Zr3IrCu2Zn3 (P-62m)

This crystal was derived from Zr3IrNi2Zn3 (P-62m) by replacing Ni by Cu.

Method
r2SCAN: meta-GGA DFT, gave the structure
HSE06: hybrid DFT, relaxed for itself
PBEsol: plane-wave DFT, relaxed for itself

Computing times, on virtual CPUs of a shared AMD EPYC server
Method | k-points | One run
r2SCAN | 6×6×11 | 1.7 min on 1 CPU
PBEsol | 6×6×11 | 64 s on 1 CPU
r2SCAN+rVV10 | 6×6×11 | 51 s on 1 CPU
HSE06 | 6×6×10 | 95 s on 8 CPUs
One run is the wall time to compute the 9-atom cell from scratch, at fixed geometry with those k-points, plus any analysis of its bands, orbitals and charges, which differs between methods.

HSE06 tends to make a metal's bands too wide and its moments too large, so a GGA is often nearer to measurement. The density of states is a broadened average over interpolated bands, and can be 20% or more from the value at the Fermi level itself.

Structure
The crystal is hexagonal (P-62m). Its primitive cell in JSON:
{"lattice_angstrom": [[7.2546, 0.0, 0.0], [-3.6273, 6.2827, 0.0], [0.0, 0.0, 3.2015]], "species": ["Cu", "Cu", "Zn", "Zn", "Zn", "Zr", "Zr", "Zr", "Ir"], "fractional": [[0.3333, 0.6667, 0.5], [0.6667, 0.3333, 0.5], [0.7096, 0.0, 0.5], [0.2904, 0.2904, 0.5], [0.0, 0.7096, 0.5], [0.3803, 0.0, 0.0], [0.6197, 0.6197, 0.0], [0.0, 0.3803, 0.0], [0.0, 0.0, 0.0]]}

Properties
Property | r2SCAN | HSE06 | PBEsol
Formation energy (eV/atom) | −0.377 | −0.346 | −0.353
Volume per atom (Å³) | 16.21 | 16.40 | 15.83
Bulk modulus (GPa) | n/a | n/a | 143
Density of states at E_F (states/eV per atom) | 0.70 | 0.57 | 0.68
Shear modulus (GPa) | n/a | n/a | 60

It has no band gap in r2SCAN. It has none in HSE06 either. The machine-learned potential MACE-MPA-0 disagrees on the shear modulus, giving 43 GPa.

Stability
At 0 K, PBEsol finds an imaginary vibration in a supercell of 144 atoms, which may only come from too few k-points.